Computed properties of HfZr2VN4 (Pmmm)

This crystal was derived from HfZr2NbN4 (Pmmm; itself made from HfN by substitution) by replacing Nb by V.

We optimised the atoms and lattice with plane-wave r2SCAN in VASP, keeping the symmetry. For comparison we relaxed it with PBEsol (VASP) and the machine-learned potential SevenNet-l3i5.

Computing times, on virtual CPUs of a shared Intel Xeon server
Method | k-points | One run
r2SCAN (VASP) | 13×9×7 | 5.3 min on 6 CPUs
PBEsol (VASP) | 13×9×7 | 3.4 min on 4 CPUs
SevenNet-l3i5 | n/a | under 1 s on 1 CPU
One run is the wall time to compute the 8-atom cell from scratch, at fixed geometry with those k-points, plus any analysis of its bands, orbitals and charges, which differs between methods.

r2SCAN tends to overstate a metal's moments. Bulk HfZr2VN4 was computed with parallel spins. At its relaxed geometry under PBEsol, one antiparallel start ends about 25 meV per magnetic atom higher, and no other order was tried. That test may not hold for r2SCAN, which finds much larger moments.

The crystal is orthorhombic (Pmmm). Its primitive cell in fractional coordinates:
a, b, c = 3.206, 4.499, 6.338 Å; α, β, γ = 90°, 90°, 90°
N 0 0.5 0.5
N 0.5 0 0.7527
N 0 0.5 0
N 0.5 0 0.2473
Zr 0.5 0.5 0.2583
Zr 0.5 0.5 0.7417
V 0 0 0.5
Hf 0 0 0

Method | Formation energy (eV/atom) | Spin moment per atom (μB) | Volume per atom (Å³) | Bulk modulus (GPa)
r2SCAN | −1.804 | 0.27 | 11.43 | n/a
PBEsol | −1.711 | 0.13 | 11.02 | n/a
SevenNet-l3i5 | −1.500 | n/a | 11.42 | 241

It has no band gap in r2SCAN, and the states at the Fermi level are mainly Zr d and V d. GAM in the program VASP disagrees on the formation energy, giving −0.833 eV/atom. The hybrid HSE06 in the program VASP has no result, as it failed a test of convergence.

At 0 K, SevenNet-l3i5 finds it unstable, with imaginary vibration in a supercell of 32 atoms (down to 59i cm⁻¹).